Crystal record: Ga7N2P3As2 (Cm)

This crystal was built from In7N2P3As2 (Cm; itself made from InP by substitution) by replacing In by Ga.

Structure relaxed by PBEsol in the program VASP. Also run on that structure: the hybrid PBEsol0 (VASP). Relaxed separately: the machine-learned potential SevenNet-0.

Computing times, on virtual CPUs of a shared server
Method | k-points | One run
PBEsol (VASP) | 7×7×2 | 3 min on 8 CPUs
PBEsol0 (VASP) | 4×4×1 | 18 min on 16 CPUs
SevenNet-0 | n/a | under 1 s on 1 CPU
One run is the wall time to compute the 14-atom cell from scratch, at fixed geometry with those k-points, plus any analysis of its bands, orbitals and charges, which differs between methods.

The formation energy's elemental references include orthorhombic P.

Monoclinic, Cm (No. 8), with a = 12.221 Å, b = 3.716 Å, c = 11.041 Å, β = 95.0°
N 2a (0.8909, 0, 0.8319), 2a (0.1901, 0, 0.9542)
P 2a (0.0326, 0, 0.3924), 2a (0.3172, 0, 0.5494), 2a (0.7511, 0, 0.2384)
As 2a (0.6015, 0, 0.7063), 2a (0.4693, 0, 0.0817)
Ga 2a (0.0226, 0, 0.9634), 2a (0.4100, 0, 0.7476), 2a (0.8510, 0, 0.4313), 2a (0.2736, 0, 0.1145), 2a (0.7375, 0, 0.8809), 2a (0.1330, 0, 0.5791), 2a (0.5696, 0, 0.2788)

At 0 K, SevenNet-0 finds no imaginary vibration in a supercell of 56 atoms.

Property | Method and value
Band gap (eV) | PBEsol gives 0.43, PBEsol0 gives 1.93
Formation energy (eV/atom) | PBEsol gives −0.276, SevenNet-0 gives −0.240
Volume per atom (Å³) | PBEsol gives 17.84, SevenNet-0 gives 18.89
Bulk modulus (GPa) | SevenNet-0 gives 67
Harmonic-mean electron mass (m_e) | PBEsol gives 0.073
Harmonic-mean hole mass (m_e) | PBEsol gives 0.13

In PBEsol the gap is direct; the valence edge is mainly As p and P p.